Relaxed structures: MoTe2

In MoTe2, every Te atom was replaced by S or Se. Each began in the structure of MoTe2, and the atoms and the lattice relaxed within its symmetry.

MoS2 (P63/mmc), relaxed in rev-vdW-DF2 (Quantum ESPRESSO):
{"group": "P6_3/mmc", "cell": {"a": 3.171, "c": 12.368}, "sites": [["Mo", "2c", "1/3", "2/3", 0.25], ["S", "4f", "1/3", "2/3", 0.623]]}
